Crystal record: GaTaTe4 (P2/m)

This crystal was modelled from GaVTe4 (P2/m; itself made from SiTe2 by substitution) by replacing V by Ta.

Structure relaxed by PBE+D3(BJ) in a DFT program. Also run on that structure: r2SCAN+D3(BJ).

Computing times, on virtual CPUs of a shared Intel Xeon (Granite Rapids) server
Method | k-points | One run
PBE+D3(BJ) | 5×9×2 | 2.8 min on 1 CPU
r2SCAN+D3(BJ) | 5×9×2 | 3.8 min on 1 CPU
HSE06 | 3×5×1 | 4.9 min on 2 CPUs
One run is the wall time to compute the 12-atom cell from scratch, at fixed geometry with those k-points, plus any analysis of its bands, orbitals and charges, which differs between methods.

The density of states is a broadened average over interpolated bands, and can be 20% or more from the value at the Fermi level itself.

The crystal is monoclinic (P2/m). Its 12-atom cell in extended XYZ format, in Å:
12
Lattice="-0.1505 0 6.2408 0 -3.6515 0 14.3079 0 -0.1718" pbc="T T T"
Ta 3.577 -1.826 -0.043
Ta 10.731 -1.826 -0.129
Ga 0 0 0
Ga 7.154 0 -0.086
Te 1.162 -1.826 4.592
Te 2.393 0 1.688
Te 4.61 0 4.467
Te 5.841 -1.826 1.563
Te 8.316 -1.826 4.506
Te 9.547 0 1.602
Te 11.764 0 4.381
Te 12.995 -1.826 1.477

Property | PBE+D3(BJ) | r2SCAN+D3(BJ)
Formation energy (eV/atom) | −0.185 | n/a
Volume per atom (Å³) | 27.16 | n/a
Density of states within 0.4 eV of E_F (states/eV per atom) | 0.52 | 0.46

It has no band gap in PBE+D3(BJ), and the states at the Fermi level are mainly Te p and Ta d.